Relaxed structures: GaSnTe

In GaSnTe, a fraction x of the Ga atoms was replaced by Al. Every composition used one cell of 12 atoms with 4 of these sites, and the atoms and the lattice relaxed.

GaSnTe (C2/m), relaxed in rVV10:
{"group": "C2/m", "cell": {"a": 7.595, "b": 4.398, "c": 12.379, "beta": 101.7}, "sites": [["Ga", "4i", 0.2444, 0, 0.7313], ["Sn", "4i", 0.1827, 0.5, 0.0477], ["Te", "4i", 0.1214, 0, 0.3659]]}

GaSnTe (C2/m), relaxed in r2SCAN+D3(BJ):
{"group": "C2/m", "cell": {"a": 7.436, "b": 4.303, "c": 12.332, "beta": 101.58}, "sites": [["Ga", "4i", 0.2457, 0, 0.7379], ["Sn", "4i", 0.1823, 0.5, 0.0463], ["Te", "4i", 0.1195, 0, 0.3574]]}

GaSnTe (C2/m), relaxed in HSE06+D3(BJ):
{"group": "C2/m", "cell": {"a": 7.36, "b": 4.253, "c": 12.039, "beta": 101.75}, "sites": [["Ga", "4i", 0.2443, 0, 0.7333], ["Sn", "4i", 0.1825, 0.5, 0.0473], ["Te", "4i", 0.1216, 0, 0.3644]]}

AlGa3Sn4Te4 (Pm), relaxed in r2SCAN+D3(BJ):
{"group": "Pm", "cell": {"a": 7.439, "b": 4.297, "c": 12.373, "beta": 101.55}, "sites": [["Al", "1a", 0.7577, 0, 0.2676], ["Ga", "1a", 0.2471, 0, 0.7387], ["Ga", "1b", 0.2496, 0.5, 0.2572], ["Ga", "1b", 0.7454, 0.5, 0.738], ["Sn", "1a", 0.3225, 0, 0.9538], ["Sn", "1a", 0.6856, 0, 0.0503], ["Sn", "1b", 0.1788, 0.5, 0.0418], ["Sn", "1b", 0.8132, 0.5, 0.9527], ["Te", "1a", 0.121, 0, 0.3569], ["Te", "1a", 0.8819, 0, 0.6436], ["Te", "1b", 0.3804, 0.5, 0.6427], ["Te", "1b", 0.6167, 0.5, 0.3565]]}

AlGa3Sn4Te4 (Pm), relaxed in HSE06+D3(BJ):
{"group": "Pm", "cell": {"a": 7.358, "b": 4.251, "c": 12.067, "beta": 101.73}, "sites": [["Al", "1a", 0.7595, 0, 0.2725], ["Ga", "1a", 0.2459, 0, 0.7342], ["Ga", "1b", 0.2514, 0.5, 0.2616], ["Ga", "1b", 0.7432, 0.5, 0.7332], ["Sn", "1a", 0.3225, 0, 0.9531], ["Sn", "1a", 0.6863, 0, 0.0518], ["Sn", "1b", 0.1789, 0.5, 0.0425], ["Sn", "1b", 0.8125, 0.5, 0.9518], ["Te", "1a", 0.124, 0, 0.3639], ["Te", "1a", 0.8795, 0, 0.6366], ["Te", "1b", 0.3775, 0.5, 0.6352], ["Te", "1b", 0.6188, 0.5, 0.3635]]}

AlGaSn2Te2 (P2/m), relaxed in r2SCAN+D3(BJ):
{"group": "P2/m", "cell": {"a": 7.444, "b": 4.286, "c": 12.414, "beta": 101.54}, "sites": [["Al", "2n", 0.2569, 0.5, 0.267], ["Ga", "2m", 0.2497, 0, 0.7423], ["Sn", "2m", 0.3168, 0, 0.9568], ["Sn", "2n", 0.1806, 0.5, 0.0503], ["Te", "2m", 0.1174, 0, 0.3568], ["Te", "2n", 0.3806, 0.5, 0.6434]]}

AlGaSn2Te2 (P2/m), relaxed in HSE06+D3(BJ):
{"group": "P2/m", "cell": {"a": 7.355, "b": 4.248, "c": 12.101, "beta": 101.7}, "sites": [["Al", "2n", 0.2581, 0.5, 0.2716], ["Ga", "2m", 0.2473, 0, 0.7382], ["Sn", "2m", 0.3161, 0, 0.9564], ["Sn", "2n", 0.1811, 0.5, 0.0515], ["Te", "2m", 0.1198, 0, 0.3639], ["Te", "2n", 0.3773, 0.5, 0.6371]]}

Al3GaSn4Te4 (Pm), relaxed in r2SCAN+D3(BJ):
{"group": "Pm", "cell": {"a": 7.433, "b": 4.293, "c": 12.449, "beta": 101.48}, "sites": [["Al", "1a", 0.2471, 0, 0.7385], ["Al", "1a", 0.7575, 0, 0.2667], ["Al", "1b", 0.7451, 0.5, 0.7378], ["Ga", "1b", 0.2493, 0.5, 0.2559], ["Sn", "1a", 0.323, 0, 0.9542], ["Sn", "1a", 0.686, 0, 0.0513], ["Sn", "1b", 0.1789, 0.5, 0.0422], ["Sn", "1b", 0.8129, 0.5, 0.9532], ["Te", "1a", 0.1208, 0, 0.3558], ["Te", "1a", 0.8822, 0, 0.645], ["Te", "1b", 0.3807, 0.5, 0.6437], ["Te", "1b", 0.6165, 0.5, 0.3556]]}

Al3GaSn4Te4 (Pm), relaxed in HSE06+D3(BJ):
{"group": "Pm", "cell": {"a": 7.35, "b": 4.245, "c": 12.135, "beta": 101.67}, "sites": [["Al", "1a", 0.2457, 0, 0.7338], ["Al", "1a", 0.759, 0, 0.2716], ["Al", "1b", 0.7429, 0.5, 0.7328], ["Ga", "1b", 0.251, 0.5, 0.2606], ["Sn", "1a", 0.3231, 0, 0.9532], ["Sn", "1a", 0.6869, 0, 0.0526], ["Sn", "1b", 0.1791, 0.5, 0.043], ["Sn", "1b", 0.8123, 0.5, 0.9518], ["Te", "1a", 0.1235, 0, 0.3631], ["Te", "1a", 0.8799, 0, 0.6382], ["Te", "1b", 0.3779, 0.5, 0.6366], ["Te", "1b", 0.6186, 0.5, 0.3628]]}

AlSnTe (C2/m), relaxed in rVV10:
{"group": "C2/m", "cell": {"a": 7.555, "b": 4.373, "c": 12.522, "beta": 101.54}, "sites": [["Al", "4i", 0.2448, 0, 0.7338], ["Sn", "4i", 0.1829, 0.5, 0.048], ["Te", "4i", 0.1203, 0, 0.3612]]}

AlSnTe (C2/m), relaxed in r2SCAN+D3(BJ):
{"group": "C2/m", "cell": {"a": 7.429, "b": 4.292, "c": 12.488, "beta": 101.4}, "sites": [["Al", "4i", 0.2464, 0, 0.7389], ["Sn", "4i", 0.1822, 0.5, 0.0466], ["Te", "4i", 0.1182, 0, 0.3551]]}

AlSnTe (C2/m), relaxed in HSE06+D3(BJ):
{"group": "C2/m", "cell": {"a": 7.342, "b": 4.241, "c": 12.173, "beta": 101.6}, "sites": [["Al", "4i", 0.2445, 0, 0.7338], ["Sn", "4i", 0.1827, 0.5, 0.0479], ["Te", "4i", 0.1209, 0, 0.3623]]}
